Computed properties of Pb4Cd4S7Se (P3m1)

The starting structure is that of CdS (P6_3mc), with 1/8 of the S replaced by Se and 1/2 of the Cd replaced by Pb in one ordered arrangement.

The geometry is from r2SCAN (VASP, 450 eV cutoff) under symmetry constraints. Single-point runs followed with the hybrid HSE06 (VASP). Values from PBEsol (VASP) follow a separate relaxation.

Computing times, on virtual CPUs of a shared Intel Xeon server
Method | k-points | One run
r2SCAN (VASP) | 7×7×1 | not given
r2SCAN (GPAW) | 7×7×1 | 17 min on 8 CPUs
PBEsol (VASP) | 7×7×1 | not given
MVS (VASP) | 7×7×1 | not given
r2SCANh (VASP) | 4×4×1 | not given
HSE06 (VASP) | 4×4×1 | not given
One run is the wall time to compute the 16-atom cell from scratch, at fixed geometry with those k-points, plus any analysis of its bands, orbitals and charges, which differs between methods.

A machine-learned potential finds that this structure, once disturbed, distorts and gains at least 51 meV per atom. Spin-orbit coupling is left out of the properties listed below, though the crystal holds Pb. The formation energy's elemental references include the S8 molecule.

The crystal is trigonal (P3m1). Its primitive cell in extended XYZ format, in Å:
16
Lattice="4.2458 0 0 -2.1229 3.677 0 0 0 31.1137" pbc="T T T"
S 0 0 6.729
S 2.123 1.226 3.429
S 0 0 14.432
S 2.123 1.226 10.03
S 0 0 22.13
S 2.123 1.226 17.783
S 2.123 1.226 26.489
Se 0 0 31.002
Cd 0 0 4.115
Cd 2.123 1.226 0.829
Cd 2.123 1.226 7.413
Cd 2.123 1.226 15.176
Pb 0 0 11.339
Pb 0 0 19.079
Pb 0 0 27.825
Pb 2.123 1.226 23.456

Property | r2SCAN | HSE06 | PBEsol
Band gap (eV) | 1.10 | 1.60 | 0.92
Formation energy (eV/atom) | −0.608 | n/a | −0.447
Volume per atom (Å³) | 30.36 | n/a | 29.52

In r2SCAN the gap is indirect; the valence edge is mainly Se p.

At 0 K, the machine-learned potential MACE-MPA-0 finds a vibration that is very soft or unstable.